Relaxed structures: Y8As4P3S

In Y8As4P3S, one P atom in 6 was replaced by C, Se or Sb. All runs used one cell of 32 atoms, in which the atoms and the lattice relaxed.

Y8As4P3S (R-3m), relaxed in r2SCAN:
{"group": "R-3m", "cell": {"a": 8.11, "c": 19.863}, "sites": [["As", "3a", 0, 0, 0], ["As", "9e", 0, 0.5, 0], ["P", "9d", 0, 0.5, 0.5], ["S", "3b", 0, 0, 0.5], ["Y", "6c", 0, 0, 0.248], ["Y", "18h", 0.0035, 0.5018, 0.7512]]}

Y8As4P3S (R-3m), relaxed in PBEsol:
{"group": "R-3m", "cell": {"a": 8.004, "c": 19.609}, "sites": [["As", "3a", 0, 0, 0], ["As", "9e", 0, 0.5, 0], ["P", "9d", 0, 0.5, 0.5], ["S", "3b", 0, 0, 0.5], ["Y", "6c", 0, 0, 0.2478], ["Y", "18h", 0.0028, 0.5014, 0.7516]]}

Y8As4P3S (R-3m), relaxed in HSE06:
{"group": "R-3m", "cell": {"a": 8.089, "c": 19.812}, "sites": [["As", "3a", 0, 0, 0], ["As", "9e", 0, 0.5, 0], ["P", "9d", 0, 0.5, 0.5], ["S", "3b", 0, 0, 0.5], ["Y", "6c", 0, 0, 0.2479], ["Y", "18h", 0.0036, 0.5018, 0.7513]]}

Y8As4P3S (R-3m), relaxed in HISS:
{"group": "R-3m", "cell": {"a": 8.089, "c": 19.811}, "sites": [["As", "3a", 0, 0, 0], ["As", "9e", 0, 0.5, 0], ["P", "9d", 0, 0.5, 0.5], ["S", "3b", 0, 0, 0.5], ["Y", "6c", 0, 0, 0.248], ["Y", "18h", 0.0038, 0.5019, 0.7512]]}

C substituting for P in Y8As4P3S (R-3m), 1 in 6, relaxed in r2SCAN:
{"group": "C2/m", "cell": {"a": 13.963, "b": 8.065, "c": 13.981, "beta": 109.51}, "sites": [["As", "4i", 0.2476, 0.5, 0.2436], ["As", "4i", 0.2492, 0, 0.249], ["As", "8j", 0.0003, 0.2496, 0.7509], ["C", "2a", 0, 0, 0], ["P", "2d", 0, 0.5, 0.5], ["P", "4e", 0.25, 0.25, 0], ["P", "4f", 0.25, 0.25, 0.5], ["S", "2b", 0, 0.5, 0], ["S", "2c", 0, 0, 0.5], ["Y", "4i", 0.1198, 0, 0.8851], ["Y", "4i", 0.1265, 0.5, 0.3755], ["Y", "4i", 0.127, 0, 0.3763], ["Y", "4i", 0.1278, 0.5, 0.8777], ["Y", "8j", 0.1168, 0.232, 0.1144], ["Y", "8j", 0.1271, 0.2503, 0.6258]]}

C substituting for P in Y8As4P3S (R-3m), 1 in 6, relaxed in PBEsol:
{"group": "C2/m", "cell": {"a": 13.773, "b": 7.956, "c": 13.805, "beta": 109.48}, "sites": [["As", "4i", 0.2473, 0.5, 0.2426], ["As", "4i", 0.2493, 0, 0.2491], ["As", "8j", 0.0003, 0.2497, 0.7508], ["C", "2a", 0, 0, 0], ["P", "2d", 0, 0.5, 0.5], ["P", "4e", 0.25, 0.25, 0], ["P", "4f", 0.25, 0.25, 0.5], ["S", "2b", 0, 0.5, 0], ["S", "2c", 0, 0, 0.5], ["Y", "4i", 0.1197, 0, 0.8855], ["Y", "4i", 0.1266, 0.5, 0.376], ["Y", "4i", 0.1268, 0, 0.3769], ["Y", "4i", 0.1275, 0.5, 0.8784], ["Y", "8j", 0.1167, 0.2329, 0.1141], ["Y", "8j", 0.1266, 0.2499, 0.6251]]}

C substituting for P in Y8As4P3S (R-3m), 1 in 6, relaxed in HSE06:
{"group": "C2/m", "cell": {"a": 13.927, "b": 8.044, "c": 13.948, "beta": 109.51}, "sites": [["As", "4i", 0.2475, 0.5, 0.2434], ["As", "4i", 0.2492, 0, 0.2491], ["As", "8j", 0.0003, 0.2497, 0.7508], ["C", "2a", 0, 0, 0], ["P", "2d", 0, 0.5, 0.5], ["P", "4e", 0.25, 0.25, 0], ["P", "4f", 0.25, 0.25, 0.5], ["S", "2b", 0, 0.5, 0], ["S", "2c", 0, 0, 0.5], ["Y", "4i", 0.1196, 0, 0.8853], ["Y", "4i", 0.1266, 0.5, 0.3756], ["Y", "4i", 0.1271, 0, 0.3764], ["Y", "4i", 0.1279, 0.5, 0.8778], ["Y", "8j", 0.1166, 0.2315, 0.1142], ["Y", "8j", 0.1271, 0.2502, 0.6258]]}

Se substituting for P in Y8As4P3S (R-3m), 1 in 6, relaxed in r2SCAN:
{"group": "C2/m", "cell": {"a": 14.067, "b": 8.123, "c": 14.042, "beta": 109.47}, "sites": [["As", "4i", 0.2489, 0.5, 0.2473], ["As", "4i", 0.2498, 0.5, 0.7496], ["As", "8j", 0.0001, 0.2505, 0.7494], ["P", "2a", 0, 0, 0], ["P", "4e", 0.25, 0.25, 0], ["P", "4f", 0.25, 0.25, 0.5], ["S", "2b", 0, 0.5, 0], ["S", "2c", 0, 0, 0.5], ["Se", "2d", 0, 0.5, 0.5], ["Y", "4i", 0.1258, 0, 0.8792], ["Y", "4i", 0.1272, 0, 0.3769], ["Y", "4i", 0.1276, 0.5, 0.8771], ["Y", "4i", 0.1288, 0.5, 0.3745], ["Y", "8j", 0.1244, 0.2463, 0.1219], ["Y", "8j", 0.1291, 0.2463, 0.6272]]}

Se substituting for P in Y8As4P3S (R-3m), 1 in 6, relaxed in PBEsol:
{"group": "C2/m", "cell": {"a": 13.887, "b": 8.019, "c": 13.864, "beta": 109.48}, "sites": [["As", "4i", 0.2489, 0.5, 0.2471], ["As", "4i", 0.2498, 0.5, 0.7497], ["As", "8j", 0.0001, 0.2504, 0.7496], ["P", "2a", 0, 0, 0], ["P", "4e", 0.25, 0.25, 0], ["P", "4f", 0.25, 0.25, 0.5], ["S", "2b", 0, 0.5, 0], ["S", "2c", 0, 0, 0.5], ["Se", "2d", 0, 0.5, 0.5], ["Y", "4i", 0.1259, 0, 0.8794], ["Y", "4i", 0.127, 0, 0.3774], ["Y", "4i", 0.1274, 0.5, 0.8777], ["Y", "4i", 0.1288, 0.5, 0.375], ["Y", "8j", 0.1241, 0.2469, 0.1214], ["Y", "8j", 0.1285, 0.2461, 0.6264]]}

Se substituting for P in Y8As4P3S (R-3m), 1 in 6, relaxed in HSE06:
{"group": "C2/m", "cell": {"a": 14.029, "b": 8.101, "c": 14.003, "beta": 109.48}, "sites": [["As", "4i", 0.2488, 0.5, 0.2471], ["As", "4i", 0.2497, 0.5, 0.7496], ["As", "8j", 0.0001, 0.2505, 0.7494], ["P", "2a", 0, 0, 0], ["P", "4e", 0.25, 0.25, 0], ["P", "4f", 0.25, 0.25, 0.5], ["S", "2b", 0, 0.5, 0], ["S", "2c", 0, 0, 0.5], ["Se", "2d", 0, 0.5, 0.5], ["Y", "4i", 0.1258, 0, 0.8793], ["Y", "4i", 0.1272, 0, 0.3769], ["Y", "4i", 0.1277, 0.5, 0.8773], ["Y", "4i", 0.1289, 0.5, 0.3746], ["Y", "8j", 0.1243, 0.2462, 0.1217], ["Y", "8j", 0.1291, 0.2462, 0.6271]]}

Sb substituting for P in Y8As4P3S (R-3m), 1 in 6, relaxed in r2SCAN:
{"group": "C2/m", "cell": {"a": 14.142, "b": 8.16, "c": 14.125, "beta": 109.46}, "sites": [["As", "4i", 0.2478, 0, 0.744], ["As", "4i", 0.249, 0.5, 0.7487], ["As", "8j", 0.0002, 0.2507, 0.2513], ["P", "2d", 0, 0.5, 0.5], ["P", "4e", 0.25, 0.25, 0], ["P", "4f", 0.25, 0.25, 0.5], ["S", "2b", 0, 0.5, 0], ["S", "2c", 0, 0, 0.5], ["Sb", "2a", 0, 0, 0], ["Y", "4i", 0.1255, 0.5, 0.3797], ["Y", "4i", 0.1273, 0.5, 0.8765], ["Y", "4i", 0.1277, 0, 0.3772], ["Y", "4i", 0.13, 0, 0.8726], ["Y", "8j", 0.124, 0.2545, 0.6213], ["Y", "8j", 0.1305, 0.2561, 0.129]]}

Sb substituting for P in Y8As4P3S (R-3m), 1 in 6, relaxed in PBEsol:
{"group": "C2/m", "cell": {"a": 13.957, "b": 8.054, "c": 13.938, "beta": 109.46}, "sites": [["As", "4i", 0.2476, 0, 0.7434], ["As", "4i", 0.2491, 0.5, 0.7488], ["As", "8j", 0.0002, 0.2506, 0.2512], ["P", "2d", 0, 0.5, 0.5], ["P", "4e", 0.25, 0.25, 0], ["P", "4f", 0.25, 0.25, 0.5], ["S", "2b", 0, 0.5, 0], ["S", "2c", 0, 0, 0.5], ["Sb", "2a", 0, 0, 0], ["Y", "4i", 0.1256, 0.5, 0.3801], ["Y", "4i", 0.1271, 0.5, 0.8771], ["Y", "4i", 0.1275, 0, 0.3778], ["Y", "4i", 0.1304, 0, 0.8726], ["Y", "8j", 0.1236, 0.254, 0.6207], ["Y", "8j", 0.1303, 0.2572, 0.1286]]}

Sb substituting for P in Y8As4P3S (R-3m), 1 in 6, relaxed in HSE06:
{"group": "C2/m", "cell": {"a": 14.104, "b": 8.138, "c": 14.087, "beta": 109.46}, "sites": [["As", "4i", 0.2477, 0, 0.7438], ["As", "4i", 0.249, 0.5, 0.7487], ["As", "8j", 0.0002, 0.2507, 0.2513], ["P", "2d", 0, 0.5, 0.5], ["P", "4e", 0.25, 0.25, 0], ["P", "4f", 0.25, 0.25, 0.5], ["S", "2b", 0, 0.5, 0], ["S", "2c", 0, 0, 0.5], ["Sb", "2a", 0, 0, 0], ["Y", "4i", 0.1255, 0.5, 0.3799], ["Y", "4i", 0.1274, 0.5, 0.8767], ["Y", "4i", 0.1277, 0, 0.3773], ["Y", "4i", 0.1301, 0, 0.8727], ["Y", "8j", 0.1239, 0.2546, 0.6212], ["Y", "8j", 0.1305, 0.2562, 0.1289]]}

Sb substituting for P in Y8As4P3S (R-3m), 1 in 6, relaxed in HISS:
{"group": "C2/m", "cell": {"a": 14.105, "b": 8.138, "c": 14.088, "beta": 109.46}, "sites": [["As", "4i", 0.2478, 0, 0.744], ["As", "4i", 0.2489, 0.5, 0.7487], ["As", "8j", 0.0002, 0.2507, 0.2513], ["P", "2d", 0, 0.5, 0.5], ["P", "4e", 0.25, 0.25, 0], ["P", "4f", 0.25, 0.25, 0.5], ["S", "2b", 0, 0.5, 0], ["S", "2c", 0, 0, 0.5], ["Sb", "2a", 0, 0, 0], ["Y", "4i", 0.1255, 0.5, 0.3797], ["Y", "4i", 0.1274, 0.5, 0.8765], ["Y", "4i", 0.1278, 0, 0.377], ["Y", "4i", 0.13, 0, 0.8727], ["Y", "8j", 0.1241, 0.2547, 0.6214], ["Y", "8j", 0.1305, 0.2559, 0.129]]}
